Relaxed structures: Ca2Cu4GeAs3

One point defect at a time was put into Ca2Cu4GeAs3: As-on-Cu antisite (site 1 of 3); As vacancy (5-fold site). The perfect cell has 30 atoms. Its lattice was held, and the atoms relaxed.

Ca2Cu4GeAs3 (P-4m2), relaxed in r2SCAN+D3(BJ):
{"group": "P-4m2", "cell": {"a": 4.06, "c": 10.316}, "sites": [["As", "1d", 0, 0, 0.5], ["As", "2g", 0, 0.5, 0.8646], ["Ca", "2g", 0, 0.5, 0.2409], ["Cu", "1a", 0, 0, 0], ["Cu", "1b", 0.5, 0.5, 0], ["Cu", "2g", 0, 0.5, 0.6366], ["Ge", "1c", 0.5, 0.5, 0.5]]}

A neutral As-on-Cu antisite (site 1 of 3) in Ca2Cu4GeAs3 (P-4m2), 30-atom cell, relaxed in r2SCAN:
{"group": "C222", "cell": {"a": 5.791, "b": 17.374, "c": 10.383}, "sites": [["As", "2a", 0, 0, 0], ["As", "2d", 0, 0, 0.5], ["As", "4h", 0, 0.3332, 0.5], ["As", "4k", 0.25, 0.25, 0.8613], ["As", "8l", 0.231, 0.411, 0.1422], ["Ca", "4k", 0.25, 0.25, 0.2455], ["Ca", "8l", 0.2467, 0.0855, 0.7508], ["Cu", "2b", 0, 0.5, 0], ["Cu", "4g", 0, 0.1667, 0], ["Cu", "4g", 0, 0.3284, 0], ["Cu", "4k", 0.25, 0.25, 0.6343], ["Cu", "8l", 0.2498, 0.4169, 0.3675], ["Ge", "2c", 0, 0.5, 0.5], ["Ge", "4h", 0, 0.1671, 0.5]]}

A neutral As-on-Cu antisite (site 1 of 3) in Ca2Cu4GeAs3 (P-4m2), 30-atom cell, relaxed in PBEsol:
{"group": "C222", "cell": {"a": 5.739, "b": 17.218, "c": 10.333}, "sites": [["As", "2a", 0, 0, 0], ["As", "2d", 0, 0, 0.5], ["As", "4h", 0, 0.333, 0.5], ["As", "4k", 0.25, 0.25, 0.8622], ["As", "8l", 0.23, 0.4107, 0.1419], ["Ca", "4k", 0.25, 0.25, 0.2451], ["Ca", "8l", 0.2461, 0.0852, 0.7514], ["Cu", "2b", 0, 0.5, 0], ["Cu", "4g", 0, 0.1662, 0], ["Cu", "4g", 0, 0.3285, 0], ["Cu", "4k", 0.25, 0.25, 0.6358], ["Cu", "8l", 0.2494, 0.4168, 0.3666], ["Ge", "2c", 0, 0.5, 0.5], ["Ge", "4h", 0, 0.1672, 0.5]]}

A neutral As-on-Cu antisite (site 1 of 3) in Ca2Cu4GeAs3 (P-4m2), 30-atom cell, relaxed in r2SCAN+D3(BJ):
{"group": "C222", "cell": {"a": 5.742, "b": 17.225, "c": 10.316}, "sites": [["As", "2a", 0, 0, 0], ["As", "2d", 0, 0, 0.5], ["As", "4h", 0, 0.3331, 0.5], ["As", "4k", 0.25, 0.25, 0.8614], ["As", "8l", 0.2307, 0.411, 0.1425], ["Ca", "4k", 0.25, 0.25, 0.2459], ["Ca", "8l", 0.2462, 0.0852, 0.7508], ["Cu", "2b", 0, 0.5, 0], ["Cu", "4g", 0, 0.1665, 0], ["Cu", "4g", 0, 0.3286, 0], ["Cu", "4k", 0.25, 0.25, 0.6348], ["Cu", "8l", 0.2497, 0.4169, 0.3673], ["Ge", "2c", 0, 0.5, 0.5], ["Ge", "4h", 0, 0.1672, 0.5]]}

A neutral As vacancy (5-fold site) in Ca2Cu4GeAs3 (P-4m2), 30-atom cell, relaxed in r2SCAN:
29
Lattice="4.0951 -4.0951 0 -8.1902 -4.0951 0 0 0 -10.3828" pbc="T T T"
Cu 0 -4.095 -10.374
Cu -2.048 -2.048 -10.369
As -6.143 -4.095 -9.026
As -2.067 -4.112 -8.995
As 2.067 -4.079 -8.995
Ca -0.001 -6.141 -7.956
Ca 0.001 -2.049 -7.956
Ca -4.095 -6.143 -7.879
Cu -6.143 -4.095 -6.617
Cu -2.052 -4.103 -6.607
Cu 2.052 -4.087 -6.607
Ge -2.022 -6.147 -5.167
As -4.102 -4.059 -5.17
As 0 -4.095 -5.191
Ge -2.048 -2.048 -5.196
Ge 2.022 -2.043 -5.167
As 0.007 -0.036 -5.17
Cu -4.095 -6.143 -3.86
Cu 0.024 -6.119 -3.743
Cu -0.024 -2.071 -3.743
Ca -6.143 -4.095 -2.467
Ca -2.029 -4.077 -2.442
Ca 2.029 -4.113 -2.442
As -4.16 -2.124 -1.358
As 0.065 -1.971 -1.358
Cu -4.102 -7.974 -0.032
Cu -5.953 -6.15 -0.021
Cu -2.238 -6.135 -0.021
Cu -4.088 -4.311 -0.032

A neutral As vacancy (5-fold site) in Ca2Cu4GeAs3 (P-4m2), 30-atom cell, relaxed in PBEsol:
29
Lattice="4.0581 -4.0581 0 -8.1166 -4.0585 0 0 0 -10.3329" pbc="T T T"
Cu 0 -4.058 -10.327
Cu -2.029 -2.029 -10.323
As -6.087 -4.058 -8.998
As -2.051 -4.077 -8.961
As 2.051 -4.04 -8.961
Ca -4.058 -6.087 -7.858
Ca 0.003 -6.083 -7.919
Ca -0.003 -2.034 -7.919
Cu -6.087 -4.058 -6.603
Cu -2.04 -4.073 -6.59
Cu 2.04 -4.044 -6.59
As 0 -4.058 -5.174
Ge -2.029 -2.029 -5.176
Ge -2.024 -6.094 -5.134
As -4.066 -4.038 -5.14
Ge 2.024 -2.022 -5.134
As 0.007 -0.02 -5.14
Cu -4.058 -6.087 -3.749
Cu 0.021 -6.064 -3.718
Cu -0.022 -2.052 -3.718
Ca -6.087 -4.058 -2.449
Ca 2.011 -4.076 -2.428
Ca -2.011 -4.041 -2.428
As -4.12 -2.102 -1.345
As 0.062 -1.956 -1.345
Cu -4.067 -7.919 -0.04
Cu -5.916 -6.096 -0.031
Cu -2.201 -6.079 -0.031
Cu -4.05 -4.255 -0.04

A neutral As vacancy (5-fold site) in Ca2Cu4GeAs3 (P-4m2), 30-atom cell, relaxed in r2SCAN+D3(BJ):
29
Lattice="4.0601 -4.0601 0 -8.1201 -4.0601 0 0 0 -10.3156" pbc="T T T"
Cu 0 -4.06 -10.308
Cu -2.03 -2.03 -10.304
As -6.09 -4.06 -8.972
As -2.053 -4.08 -8.938
As 2.053 -4.04 -8.938
Ca 0.001 -6.087 -7.898
Ca -0.001 -2.034 -7.898
Ca -4.06 -6.09 -7.832
Cu -6.09 -4.06 -6.578
Cu -2.042 -4.076 -6.569
Cu 2.042 -4.044 -6.569
As 0 -4.06 -5.166
Ge -2.03 -2.03 -5.168
Ge -6.095 -6.083 -5.121
Ge -2.025 -6.097 -5.121
As -4.068 -4.04 -5.126
As 0.008 -0.02 -5.126
Cu -4.06 -6.09 -3.743
Cu 0.024 -6.064 -3.722
Cu -0.024 -2.056 -3.722
Ca -6.09 -4.06 -2.455
Ca 2.011 -4.078 -2.433
Ca -2.011 -4.042 -2.433
As -4.124 -2.104 -1.353
As 0.064 -1.956 -1.353
Cu -4.067 -7.904 -0.051
Cu -4.053 -4.276 -0.051
Cu -5.899 -6.097 -0.041
Cu -2.221 -6.084 -0.041
